Computed properties of HfVAlC (P-3m1)

HfVAlC was built from TiVAlC (P-3m1) by replacing Ti by Hf.

We optimised the atoms and lattice with plane-wave PBE in VASP, keeping the symmetry. For comparison we relaxed it with the machine-learned potential PET-OMat-S.

Computing times, on virtual CPUs of a shared server
Method | k-points | One run
PBE (VASP) | 14×14×3 | 5.6 min on 1 CPU
revTPSS (VASP) | 14×14×3 | 3.7 min on 6 CPUs
PET-OMat-S | n/a | under 1 s on 1 CPU
One run is the wall time to compute the 8-atom cell from scratch, at fixed geometry with those k-points, plus any analysis of its bands, orbitals and charges, which differs between methods.

The density of states is a broadened average over interpolated bands, and can be 20% or more from the value at the Fermi level itself. The formation energy's elemental references include diamond-cubic C.

Formation energy (eV/atom): PBE gives −0.567, PET-OMat-S gives −0.567
Volume per atom (Å³): PBE gives 14.44, PET-OMat-S gives 14.48
Bulk modulus (GPa): PET-OMat-S gives 144
Density of states at E_F (states/eV per atom): PBE gives 0.54

It has no band gap in PBE, and the states at the Fermi level are mainly V d and Hf d.

At 0 K, PET-OMat-S finds no imaginary vibration in a supercell of 32 atoms.

{"space_group": "P-3m1 (No. 164)", "abc_angstrom": [3.125, 3.125, 13.653], "angles": [90, 90, 120], "sites": [["C", "1b", 0, 0, 0.5], ["C", "1a", 0, 0, 0], ["Al", "2d", 0.3333, 0.6667, 0.2295], ["Hf", "2d", 0.6667, 0.3333, 0.4047], ["V", "2d", 0.6667, 0.3333, 0.0744]]}